Relaxed structures: Cd2Zn2SeTe3

In Cd2Zn2SeTe3, every Cd atom was replaced by Mg or Hg. Each began in the structure of Cd2Zn2SeTe3, and the atoms and the lattice relaxed within its symmetry.

Cd2Zn2SeTe3 (P-4m2), relaxed in LDA (our DFT code):
{"group": "P-4m2", "cell": {"a": 4.303, "c": 12.24}, "sites": [["Cd", "2g", 0, 0.5, 0.1395], ["Se", "1d", 0, 0, 0.5], ["Te", "1a", 0, 0, 0], ["Te", "2f", 0.5, 0.5, 0.2793], ["Zn", "2g", 0, 0.5, 0.6022]]}

Cd2Zn2SeTe3 (P-4m2), relaxed in BEEF-vdW (VASP):
{"group": "P-4m2", "cell": {"a": 4.476, "c": 12.742}, "sites": [["Cd", "2g", 0, 0.5, 0.1394], ["Se", "1d", 0, 0, 0.5], ["Te", "1a", 0, 0, 0], ["Te", "2f", 0.5, 0.5, 0.2791], ["Zn", "2g", 0, 0.5, 0.603]]}

Cd2Zn2SeTe3 (P-4m2), relaxed in PBE0 (our DFT code):
{"group": "P-4m2", "cell": {"a": 4.399, "c": 12.541}, "sites": [["Cd", "2g", 0, 0.5, 0.139], ["Se", "1d", 0, 0, 0.5], ["Te", "1a", 0, 0, 0], ["Te", "2f", 0.5, 0.5, 0.2783], ["Zn", "2g", 0, 0.5, 0.6027]]}

Cd2Zn2SeTe3 (P-4m2), relaxed in vdW-DF (SIESTA):
{"group": "P-4m2", "cell": {"a": 4.547, "c": 12.93}, "sites": [["Cd", "2g", 0, 0.5, 0.1383], ["Se", "1d", 0, 0, 0.5], ["Te", "1a", 0, 0, 0], ["Te", "2f", 0.5, 0.5, 0.2771], ["Zn", "2g", 0, 0.5, 0.6037]]}

Mg2Zn2SeTe3 (P-4m2), relaxed in LDA (our DFT code):
{"group": "P-4m2", "cell": {"a": 4.268, "c": 12.288}, "sites": [["Mg", "2g", 0, 0.5, 0.1383], ["Se", "1d", 0, 0, 0.5], ["Te", "1a", 0, 0, 0], ["Te", "2f", 0.5, 0.5, 0.2769], ["Zn", "2g", 0, 0.5, 0.6029]]}

Mg2Zn2SeTe3 (P-4m2), relaxed in PBE0 (our DFT code):
{"group": "P-4m2", "cell": {"a": 4.357, "c": 12.481}, "sites": [["Mg", "2g", 0, 0.5, 0.1369], ["Se", "1d", 0, 0, 0.5], ["Te", "1a", 0, 0, 0], ["Te", "2f", 0.5, 0.5, 0.2737], ["Zn", "2g", 0, 0.5, 0.6045]]}

Mg2Zn2SeTe3 (P-4m2), relaxed in vdW-DF (SIESTA):
{"group": "P-4m2", "cell": {"a": 4.508, "c": 12.689}, "sites": [["Mg", "2g", 0, 0.5, 0.1349], ["Se", "1d", 0, 0, 0.5], ["Te", "1a", 0, 0, 0], ["Te", "2f", 0.5, 0.5, 0.2695], ["Zn", "2g", 0, 0.5, 0.607]]}

Hg2Zn2SeTe3 (P-4m2), relaxed in LDA (our DFT code):
{"group": "P-4m2", "cell": {"a": 4.314, "c": 12.27}, "sites": [["Hg", "2g", 0, 0.5, 0.1403], ["Se", "1d", 0, 0, 0.5], ["Te", "1a", 0, 0, 0], ["Te", "2f", 0.5, 0.5, 0.2808], ["Zn", "2g", 0, 0.5, 0.6015]]}

Hg2Zn2SeTe3 (P-4m2), relaxed in BEEF-vdW (VASP):
{"group": "P-4m2", "cell": {"a": 4.487, "c": 12.859}, "sites": [["Hg", "2g", 0, 0.5, 0.1406], ["Se", "1d", 0, 0, 0.5], ["Te", "1a", 0, 0, 0], ["Te", "2f", 0.5, 0.5, 0.2815], ["Zn", "2g", 0, 0.5, 0.6019]]}

Hg2Zn2SeTe3 (P-4m2), relaxed in PBE0 (our DFT code):
{"group": "P-4m2", "cell": {"a": 4.404, "c": 12.52}, "sites": [["Hg", "2g", 0, 0.5, 0.1392], ["Se", "1d", 0, 0, 0.5], ["Te", "1a", 0, 0, 0], ["Te", "2f", 0.5, 0.5, 0.2785], ["Zn", "2g", 0, 0.5, 0.6027]]}

Hg2Zn2SeTe3 (P-4m2), relaxed in vdW-DF (SIESTA):
{"group": "P-4m2", "cell": {"a": 4.548, "c": 13.014}, "sites": [["Hg", "2g", 0, 0.5, 0.1393], ["Se", "1d", 0, 0, 0.5], ["Te", "1a", 0, 0, 0], ["Te", "2f", 0.5, 0.5, 0.2785], ["Zn", "2g", 0, 0.5, 0.6023]]}

Mg2Zn2SeTe3 (P-4m2), held on the lattice of Cd2Zn2SeTe3, relaxed in HSE06 (our DFT code):
{"group": "P-4m2", "cell": {"a": 4.406, "c": 12.542}, "sites": [["Mg", "2g", 0, 0.5, 0.1368], ["Se", "1d", 0, 0, 0.5], ["Te", "1a", 0, 0, 0], ["Te", "2f", 0.5, 0.5, 0.2736], ["Zn", "2g", 0, 0.5, 0.6048]]}

Mg2Zn2SeTe3 (P-4m2), held on the lattice of Cd2Zn2SeTe3, relaxed in PBEsol (VASP):
{"group": "P-4m2", "cell": {"a": 4.358, "c": 12.392}, "sites": [["Mg", "2g", 0, 0.5, 0.1382], ["Se", "1d", 0, 0, 0.5], ["Te", "1a", 0, 0, 0], ["Te", "2f", 0.5, 0.5, 0.2765], ["Zn", "2g", 0, 0.5, 0.6034]]}

Mg2Zn2SeTe3 (P-4m2), held on the lattice of Cd2Zn2SeTe3, relaxed in r2SCAN (our DFT code):
{"group": "P-4m2", "cell": {"a": 4.389, "c": 12.518}, "sites": [["Mg", "2g", 0, 0.5, 0.1376], ["Se", "1d", 0, 0, 0.5], ["Te", "1a", 0, 0, 0], ["Te", "2f", 0.5, 0.5, 0.2752], ["Zn", "2g", 0, 0.5, 0.6038]]}

Mg2Zn2SeTe3 (P-4m2), held on the lattice of Cd2Zn2SeTe3, relaxed in LDA (our DFT code):
{"group": "P-4m2", "cell": {"a": 4.303, "c": 12.24}, "sites": [["Mg", "2g", 0, 0.5, 0.1385], ["Se", "1d", 0, 0, 0.5], ["Te", "1a", 0, 0, 0], ["Te", "2f", 0.5, 0.5, 0.2771], ["Zn", "2g", 0, 0.5, 0.6029]]}

Mg2Zn2SeTe3 (P-4m2), held on the lattice of Cd2Zn2SeTe3, relaxed in PBE0 (our DFT code):
{"group": "P-4m2", "cell": {"a": 4.399, "c": 12.541}, "sites": [["Mg", "2g", 0, 0.5, 0.1369], ["Se", "1d", 0, 0, 0.5], ["Te", "1a", 0, 0, 0], ["Te", "2f", 0.5, 0.5, 0.2738], ["Zn", "2g", 0, 0.5, 0.6046]]}

Mg2Zn2SeTe3 (P-4m2), held on the lattice of Cd2Zn2SeTe3, relaxed in vdW-DF (SIESTA):
{"group": "P-4m2", "cell": {"a": 4.547, "c": 12.93}, "sites": [["Mg", "2g", 0, 0.5, 0.1349], ["Se", "1d", 0, 0, 0.5], ["Te", "1a", 0, 0, 0], ["Te", "2f", 0.5, 0.5, 0.2696], ["Zn", "2g", 0, 0.5, 0.6071]]}
